Relaxed structures: V3Ga

Shear strain was applied to V3Ga between [110] and [001]. The strain is the decrease of the right angle between them, in hundredths of a radian. Only the atoms relaxed in the strained cells.

V3Ga (Pm-3n), relaxed in OFR2 (VASP):
{"group": "Pm-3n", "cell": {"a": 4.733}, "sites": [["Ga", "2a", 0, 0, 0], ["V", "6c", 0, 0.5, 0.25]]}

V3Ga (Pm-3n), +1.8% shear strain between [110] and [001], relaxed in r2SCAN (our DFT code):
{"group": "C2/c", "cell": {"a": 6.723, "b": 6.723, "c": 4.754, "beta": 91.03}, "sites": [["Ga", "4d", 0.25, 0.25, 0.5], ["V", "4e", 0, 0.4969, 0.75], ["V", "8f", 0.1249, 0.1249, 0.9966]]}

V3Ga (Pm-3n), +1.8% shear strain between [110] and [001], relaxed in PBEsol (our DFT code):
{"group": "C2/c", "cell": {"a": 6.678, "b": 6.678, "c": 4.722, "beta": 91.03}, "sites": [["Ga", "4d", 0.25, 0.25, 0.5], ["V", "4e", 0, 0.4968, 0.75], ["V", "8f", 0.125, 0.1249, 0.9965]]}

V3Ga (Pm-3n), +1.8% shear strain between [110] and [001], relaxed in HSE06 (our DFT code) (doubtful: the cells may differ in a second way, such as a distortion that only some of them made, so their differences needn't come from the stated change):
{"group": "C2/c", "cell": {"a": 6.699, "b": 6.698, "c": 4.737, "beta": 91.03}, "sites": [["Ga", "4d", 0.25, 0.25, 0.5], ["V", "4e", 0, 0.4967, 0.75], ["V", "8f", 0.1245, 0.1248, 0.9946]]}

V3Ga (Pm-3n), +3.6% shear strain between [110] and [001], relaxed in r2SCAN (our DFT code):
{"group": "C2/c", "cell": {"a": 6.724, "b": 6.723, "c": 4.754, "beta": 92.06}, "sites": [["Ga", "4d", 0.25, 0.25, 0.5], ["V", "4e", 0, 0.006, 0.75], ["V", "8f", 0.1248, 0.3754, 0.9926]]}

V3Ga (Pm-3n), +3.6% shear strain between [110] and [001], relaxed in PBEsol (our DFT code):
{"group": "C2/c", "cell": {"a": 6.679, "b": 6.678, "c": 4.723, "beta": 92.06}, "sites": [["Ga", "4d", 0.25, 0.25, 0.5], ["V", "4e", 0, 0.0061, 0.75], ["V", "8f", 0.125, 0.3753, 0.9925]]}

V3Ga (Pm-3n), +5.4% shear strain between [110] and [001], relaxed in r2SCAN (our DFT code):
{"group": "C2/c", "cell": {"a": 6.725, "b": 6.723, "c": 4.755, "beta": 93.09}, "sites": [["Ga", "4d", 0.25, 0.25, 0.5], ["V", "4e", 0, 0.0083, 0.75], ["V", "8f", 0.1247, 0.3756, 0.9894]]}

V3Ga (Pm-3n), +5.4% shear strain between [110] and [001], relaxed in PBEsol (our DFT code):
{"group": "C2/c", "cell": {"a": 6.68, "b": 6.678, "c": 4.724, "beta": 93.09}, "sites": [["Ga", "4d", 0.25, 0.25, 0.5], ["V", "4e", 0, 0.0083, 0.75], ["V", "8f", 0.1249, 0.3755, 0.9893]]}

V3Ga (Pm-3n), +5.4% shear strain between [110] and [001], relaxed in LDA (VASP):
{"group": "C2/c", "cell": {"a": 6.62, "b": 6.617, "c": 4.681, "beta": 93.09}, "sites": [["Ga", "4d", 0.25, 0.25, 0.5], ["V", "4e", 0, 0.0079, 0.75], ["V", "8f", 0.125, 0.3757, 0.9885]]}

V3Ga (Pm-3n), +5.4% shear strain between [110] and [001], relaxed in OFR2 (VASP):
{"group": "C2/c", "cell": {"a": 6.695, "b": 6.693, "c": 4.734, "beta": 93.09}, "sites": [["Ga", "4d", 0.25, 0.25, 0.5], ["V", "4e", 0, 0.0085, 0.75], ["V", "8f", 0.1249, 0.3757, 0.9896]]}

V3Ga (Pm-3n), +5.4% shear strain between [110] and [001], relaxed in HSE06 (our DFT code) (doubtful: the cells may differ in a second way, such as a distortion that only some of them made, so their differences needn't come from the stated change):
{"group": "C2/c", "cell": {"a": 6.701, "b": 6.698, "c": 4.738, "beta": 93.09}, "sites": [["Ga", "4d", 0.25, 0.25, 0.5], ["V", "4e", 0, 0.0101, 0.75], ["V", "8f", 0.1237, 0.3762, 0.9854]]}

V3Ga (Pm-3n), +5.4% shear strain between [110] and [001], relaxed in HISS (our DFT code) (doubtful: the cells may differ in a second way, such as a distortion that only some of them made, so their differences needn't come from the stated change):
{"group": "C2/c", "cell": {"a": 6.676, "b": 6.673, "c": 4.721, "beta": 93.09}, "sites": [["Ga", "4d", 0.25, 0.25, 0.5], ["V", "4e", 0, 0.0012, 0.25], ["V", "8f", 0.1206, 0.3761, 0.9771]]}
